Relaxed structures: MgHgS2

Biaxial strain was applied to MgHgS2 in the (001) plane. Positive strain is tensile. The atoms and the rest of the lattice relaxed, so that the only stress is the imposed one.

MgHgS2 (P-4m2), -1.2% biaxial strain in the (001) plane, relaxed in PBEsol (VASP):
{"group": "P-4m2", "cell": {"a": 4.064, "c": 5.76}, "sites": [["Hg", "1a", 0, 0, 0], ["Mg", "1c", 0.5, 0.5, 0.5], ["S", "2g", 0, 0.5, 0.2648]]}

MgHgS2 (P-4m2), -1.2% biaxial strain in the (001) plane, relaxed in PBE (Quantum ESPRESSO):
{"group": "P-4m2", "cell": {"a": 4.106, "c": 5.86}, "sites": [["Hg", "1a", 0, 0, 0], ["Mg", "1c", 0.5, 0.5, 0.5], ["S", "2g", 0, 0.5, 0.2668]]}

MgHgS2 (P-4m2), -2.4% biaxial strain in the (001) plane, relaxed in PBEsol (VASP):
{"group": "P-4m2", "cell": {"a": 4.014, "c": 5.863}, "sites": [["Hg", "1a", 0, 0, 0], ["Mg", "1c", 0.5, 0.5, 0.5], ["S", "2g", 0, 0.5, 0.2644]]}

MgHgS2 (P-4m2), -2.4% biaxial strain in the (001) plane, relaxed in PBE (Quantum ESPRESSO):
{"group": "P-4m2", "cell": {"a": 4.056, "c": 5.958}, "sites": [["Hg", "1a", 0, 0, 0], ["Mg", "1c", 0.5, 0.5, 0.5], ["S", "2g", 0, 0.5, 0.2664]]}

MgHgS2 (P-4m2), -3.6% biaxial strain in the (001) plane, relaxed in PBEsol (VASP):
{"group": "P-4m2", "cell": {"a": 3.965, "c": 5.964}, "sites": [["Hg", "1a", 0, 0, 0], ["Mg", "1c", 0.5, 0.5, 0.5], ["S", "2g", 0, 0.5, 0.2641]]}

MgHgS2 (P-4m2), -3.6% biaxial strain in the (001) plane, relaxed in PBE (Quantum ESPRESSO):
{"group": "P-4m2", "cell": {"a": 4.006, "c": 6.055}, "sites": [["Hg", "1a", 0, 0, 0], ["Mg", "1c", 0.5, 0.5, 0.5], ["S", "2g", 0, 0.5, 0.266]]}

MgHgS2 (P-4m2), -3.6% biaxial strain in the (001) plane, other dimensions held, relaxed in PBEsol (VASP):
{"group": "P-4m2", "cell": {"a": 3.965, "c": 5.653}, "sites": [["Hg", "1a", 0, 0, 0], ["Mg", "1c", 0.5, 0.5, 0.5], ["S", "2g", 0, 0.5, 0.2663]]}

MgHgS2 (P-4m2), -3.6% biaxial strain in the (001) plane, other dimensions held, relaxed in PBE (Quantum ESPRESSO):
{"group": "P-4m2", "cell": {"a": 4.006, "c": 5.759}, "sites": [["Hg", "1a", 0, 0, 0], ["Mg", "1c", 0.5, 0.5, 0.5], ["S", "2g", 0, 0.5, 0.2676]]}
